Relaxed structures: BaSrAg2S2Se

Hydrostatic pressure was applied to BaSrAg2S2Se. The atoms and the lattice relaxed at each pressure.

BaSrAg2S2Se (Cm), relaxed in WC (GPAW):
{"group": "Cm", "cell": {"a": 14.518, "b": 4.346, "c": 6.045, "beta": 107.94}, "sites": [["Ag", "2a", 0.0963, 0, 0.6859], ["Ag", "2a", 0.4087, 0.5, 0.3196], ["Ba", "2a", 0.1559, 0.5, 0.1911], ["S", "2a", 0.1853, 0.5, 0.7063], ["S", "2a", 0.3245, 0, 0.3097], ["Se", "2a", 0.4911, 0.5, 0.9751], ["Sr", "2a", 0.3383, 0, 0.8122]]}

BaSrAg2S2Se (Cm), at 1 GPa, relaxed in r2SCAN (our DFT code):
{"group": "Cm", "cell": {"a": 14.651, "b": 4.379, "c": 6.07, "beta": 108.25}, "sites": [["Ag", "2a", 0.0907, 0, 0.6783], ["Ag", "2a", 0.4048, 0.5, 0.3167], ["Ba", "2a", 0.3438, 0, 0.8104], ["S", "2a", 0.1763, 0.5, 0.6895], ["S", "2a", 0.314, 0, 0.2944], ["Se", "2a", 0.0089, 0, 0.0246], ["Sr", "2a", 0.1616, 0.5, 0.1861]]}

BaSrAg2S2Se (Cm), at 1 GPa, relaxed in PBEsol (our DFT code):
{"group": "Cm", "cell": {"a": 14.414, "b": 4.315, "c": 5.979, "beta": 107.98}, "sites": [["Ag", "2a", 0.0915, 0, 0.6791], ["Ag", "2a", 0.4034, 0.5, 0.3156], ["Ba", "2a", 0.3443, 0, 0.809], ["S", "2a", 0.1765, 0.5, 0.691], ["S", "2a", 0.3141, 0, 0.2932], ["Se", "2a", 0.0087, 0, 0.0248], ["Sr", "2a", 0.1616, 0.5, 0.1873]]}

BaSrAg2S2Se (Cm), at 2 GPa, relaxed in r2SCAN (our DFT code):
{"group": "Cm", "cell": {"a": 14.561, "b": 4.359, "c": 6.024, "beta": 108.28}, "sites": [["Ag", "2a", 0.0903, 0, 0.6764], ["Ag", "2a", 0.4047, 0.5, 0.3188], ["Ba", "2a", 0.3442, 0, 0.8104], ["S", "2a", 0.1766, 0.5, 0.6896], ["S", "2a", 0.3135, 0, 0.2937], ["Se", "2a", 0.0091, 0, 0.0254], ["Sr", "2a", 0.1616, 0.5, 0.1858]]}

BaSrAg2S2Se (Cm), at 2 GPa, relaxed in PBEsol (our DFT code):
{"group": "Cm", "cell": {"a": 14.332, "b": 4.296, "c": 5.932, "beta": 108.0}, "sites": [["Ag", "2a", 0.0967, 0, 0.6823], ["Ag", "2a", 0.4088, 0.5, 0.3231], ["Ba", "2a", 0.1553, 0.5, 0.1911], ["S", "2a", 0.1866, 0.5, 0.7078], ["S", "2a", 0.323, 0, 0.3085], ["Se", "2a", 0.4911, 0.5, 0.9743], ["Sr", "2a", 0.3385, 0, 0.8129]]}

BaSrAg2S2Se (Cm), at 3 GPa, relaxed in r2SCAN (our DFT code):
{"group": "Cm", "cell": {"a": 14.478, "b": 4.34, "c": 5.98, "beta": 108.28}, "sites": [["Ag", "2a", 0.0955, 0, 0.6794], ["Ag", "2a", 0.4099, 0.5, 0.3254], ["Ba", "2a", 0.1554, 0.5, 0.1898], ["S", "2a", 0.1871, 0.5, 0.7072], ["S", "2a", 0.323, 0, 0.3101], ["Se", "2a", 0.4908, 0.5, 0.9738], ["Sr", "2a", 0.3384, 0, 0.8143]]}

BaSrAg2S2Se (Cm), at 3 GPa, relaxed in PBEsol (our DFT code):
{"group": "Cm", "cell": {"a": 14.254, "b": 4.279, "c": 5.889, "beta": 107.98}, "sites": [["Ag", "2a", 0.091, 0, 0.6749], ["Ag", "2a", 0.4031, 0.5, 0.3195], ["Ba", "2a", 0.3452, 0, 0.8088], ["S", "2a", 0.1775, 0.5, 0.692], ["S", "2a", 0.3127, 0, 0.2911], ["Se", "2a", 0.0091, 0, 0.0266], ["Sr", "2a", 0.1615, 0.5, 0.1871]]}

BaSrAg2S2Se (Cm), at 3 GPa, relaxed in WC (GPAW):
{"group": "Cm", "cell": {"a": 14.268, "b": 4.29, "c": 5.907, "beta": 107.96}, "sites": [["Ag", "2a", 0.0905, 0, 0.6739], ["Ag", "2a", 0.4034, 0.5, 0.3202], ["Ba", "2a", 0.3455, 0, 0.8084], ["S", "2a", 0.177, 0.5, 0.6917], ["S", "2a", 0.3126, 0, 0.2906], ["Se", "2a", 0.0095, 0, 0.0276], ["Sr", "2a", 0.1616, 0.5, 0.1875]]}
